InGa2Sb3 (P63mc)

InGa2Sb3 was modelled from InGa2N3 (P63mc; itself made from GaN by substitution) by replacing N by Sb.

PBE: plane-wave DFT (VASP), gave the structure
SevenNet-l3i5+D3(BJ): machine-learned potential, relaxed for itself
r2SCAN: meta-GGA DFT (VASP), relaxed for itself

Computing times, on virtual CPUs of a shared server
Method | k-points | One run
PBE (VASP) | 7×7×1 | 3.9 min on 1 CPU
r2SCAN (VASP) | 7×7×1 | 6.8 min on 8 CPUs
HSE06 (VASP) | 4×4×1 | 4.2 min on 8 CPUs
SevenNet-l3i5+D3(BJ) | n/a | under 1 s on 1 CPU
One run is the wall time to compute the 12-atom cell from scratch, at fixed geometry with those k-points, plus any analysis of its bands, orbitals and charges, which differs between methods.

The hardness isn't simulated, but is estimated as 0.151 times the shear modulus, by Teter's empirical rule. In tests on known covalent crystals, that was typically within 20% of the measured hardness, and at times 50% off. It leaves out the hardening of real samples by alloying, dopants and other defects.

data_InGa2Sb3
_symmetry_space_group_name_H-M 'P63mc'
_symmetry_Int_Tables_number 186
_cell_length_a 4.484
_cell_length_b 4.484
_cell_length_c 22.196
_cell_angle_alpha 90
_cell_angle_beta 90
_cell_angle_gamma 120
loop_
_atom_site_label
_atom_site_fract_x
_atom_site_fract_y
_atom_site_fract_z
Sb1 0.6667 0.3333 0.2971
Sb2 0.3333 0.6667 0.1187
Sb3 0.3333 0.6667 0.4581
Ga1 0.3333 0.6667 0.336
Ga2 0.6667 0.3333 0.4971
In1 0.6667 0.3333 0.1679

Property | PBE | SevenNet-l3i5+D3(BJ) | r2SCAN
Formation energy (eV/atom) | −0.116 | −0.052 | n/a
Volume per atom (Å³) | 32.20 | 30.54 | 31.03
Bulk modulus (GPa) | 41 | 38 | n/a
Vickers hardness estimate (GPa) | 3.5 | 2.2 | n/a
Shear modulus (GPa) | 23 | 14 | n/a

It has no band gap in PBE.

At 0 K, PBE finds no imaginary vibration at the zone centre.